Crystal record: Gd3ScC (Pm-3m)

This crystal was modelled from Gd3ScO (Pm-3m) by replacing O by C.

We optimised the atoms and lattice with plane-wave PBEsol in our DFT code, keeping the symmetry. We then ran optB86b-vdW+U (VASP; U = 6 eV on Gd f) on the result. For comparison we relaxed it with the hybrid HSE06 (our DFT code).

Computing times, on virtual CPUs of a shared AMD EPYC server
Method | k-points | One run
PBEsol (our DFT code) | 7×7×7 | 36 s on 1 CPU
optB86b-vdW+U (VASP) | 7×7×7 | not given
r2SCAN (our DFT code) | 7×7×7 | 41 s on 1 CPU
TM (VASP) | 7×7×7 | not given
sX-LDA (VASP) | 4×4×4 | not given
HSE06 (our DFT code) | 6×6×6 | 51 s on 8 CPUs
One run is the wall time to compute the 5-atom cell from scratch, at fixed geometry with those k-points, plus any analysis of its bands, orbitals and charges, which differs between methods.

The formation energy's elemental references include diamond-cubic C. PBEsol: Without U the 4f levels lie too near the Fermi level. HSE06: An open 4f shell can settle in one of several states, which need not be the lowest. optB86b-vdW+U: An open 4f shell can settle in one of several states. HSE06 tends to make a metal's bands too wide and its moments too large, so a GGA is often nearer to measurement. The density of states is a broadened average over interpolated bands, and can be 20% or more from the value at the Fermi level itself. Bulk Gd3ScC was computed with parallel spins. At its relaxed geometry under PBEsol, the lower of two antiparallel starts ends within 15 meV per magnetic atom, so the true order is left open.

The crystal is cubic (Pm-3m). Its primitive cell in POSCAR format:
Gd3ScC
1.0
-4.974 0 0
0 -4.974 0
0 0 4.974
C Sc Gd
1 1 3
Direct
0.5 0.5 0.5
0 0 0
0 0.5 0.5
0.5 0 0.5
0.5 0.5 0

At 0 K, PBEsol finds no imaginary vibration at the zone centre.

Property | PBEsol | HSE06 | optB86b-vdW+U
Formation energy (eV/atom) | −0.025 | −0.008 | n/a
Spin moment per atom (μB) | 4.60 | 4.68 | 4.67
Volume per atom (Å³) | 24.61 | 26.30 | n/a
Bulk modulus (GPa) | 60 | 66 | n/a
Density of states at E_F (states/eV per atom) | 1.48 | 0.77 | 1.23
Shear modulus (GPa) | 31 | 28 | n/a

It has no band gap in PBEsol, and the states at the Fermi level are mainly Gd d and Sc d. It has none in HSE06 either.